Cd2FeClBr5 (P3m1)

Cd2FeClBr5 was derived from Mg2FeClBr5 (P3m1; itself made from MgBr2 by substitution) by replacing Mg by Cd.

We optimised the atoms and lattice with plane-wave rVV10 in our DFT code, keeping the symmetry. We then ran rev-vdW-DF2+U (VASP; U = 4 eV on Fe d) on the result.

Computing times, on virtual CPUs of a shared Intel Xeon (Granite Rapids) server
Method | k-points | One run
rVV10 (our DFT code) | 10×10×2 | 2.7 min on 2 CPUs
rev-vdW-DF2+U (VASP) | 10×10×2 | not given
r2SCAN (our DFT code) | 10×10×2 | 3.7 min on 2 CPUs
HSE06 (our DFT code) | 6×6×1 | 3.4 min on 4 CPUs
One run is the wall time to compute the 9-atom cell from scratch, at fixed geometry with those k-points, plus any analysis of its bands, orbitals and charges, which differs between methods.

The density of states is a broadened average over interpolated bands, and can be 20% or more from the value at the Fermi level itself. The formation energy's elemental references include the Br2 molecule. Bulk Cd2FeClBr5 was computed with parallel spins. At its relaxed geometry under rVV10, the lower of two antiparallel starts ends within 15 meV per magnetic atom, so the true order is left open. The geometry comes from the rVV10 functional, which tends to make lattice constants too large, by up to about 3%.

The crystal is trigonal (P3m1). Its primitive cell in JSON:
{"lattice_angstrom": [[1.9613, -3.3971, 0.0], [-3.9226, 0.0, 0.0], [0.0, 0.0, -18.3794]], "species": ["Cd", "Cd", "Cl", "Fe", "Br", "Br", "Br", "Br", "Br"], "fractional": [[0.0, 0.0, 0.003], [0.0, 0.0, 0.6552], [0.3333, 0.6667, 0.5762], [0.0, 0.0, 0.3385], [0.3333, 0.6667, 0.9127], [0.6667, 0.3333, 0.7449], [0.6667, 0.3333, 0.4165], [0.3333, 0.6667, 0.2601], [0.6667, 0.3333, 0.093]]}

Property | Method and value
Formation energy (eV/atom) | rVV10 gives −0.986
Spin moment per atom (μB) | rVV10 gives 0.44, rev-vdW-DF2+U gives 0.44
Volume per atom (Å³) | rVV10 gives 27.21
Density of states at E_F (states/eV per atom) | rVV10 gives 0.40, rev-vdW-DF2+U gives 0.33

It has no band gap in rVV10, and the states at the Fermi level are mainly Fe d.